Relaxed structures: SiSn

In SiSn, every Si atom was replaced by Ti, Hf, Pt or Pb. Each began in the structure of SiSn, and the atoms and the lattice relaxed within its symmetry.

SiSn (Pmma), relaxed in LAK (VASP):
{"group": "Pmma", "cell": {"a": 4.229, "b": 4.319, "c": 6.163}, "sites": [["Si", "2f", 0.25, 0.5, 0.8969], ["Sn", "2e", 0.25, 0, 0.6505]]}

PbSn (Pmma), relaxed in PBEsol (VASP):
{"group": "Pmma", "cell": {"a": 4.734, "b": 4.768, "c": 6.748}, "sites": [["Pb", "2f", 0.25, 0.5, 0.8676], ["Sn", "2e", 0.25, 0, 0.619]]}

PbSn (Pmma), relaxed in PBE (GPAW):
{"group": "Pmma", "cell": {"a": 4.81, "b": 4.841, "c": 6.866}, "sites": [["Pb", "2f", 0.25, 0.5, 0.8674], ["Sn", "2e", 0.25, 0, 0.6188]]}

PbSn (Pmma), relaxed in LAK (VASP):
{"group": "Pmma", "cell": {"a": 4.898, "b": 4.937, "c": 7.005}, "sites": [["Pb", "2f", 0.25, 0.5, 0.8662], ["Sn", "2e", 0.25, 0, 0.6182]]}
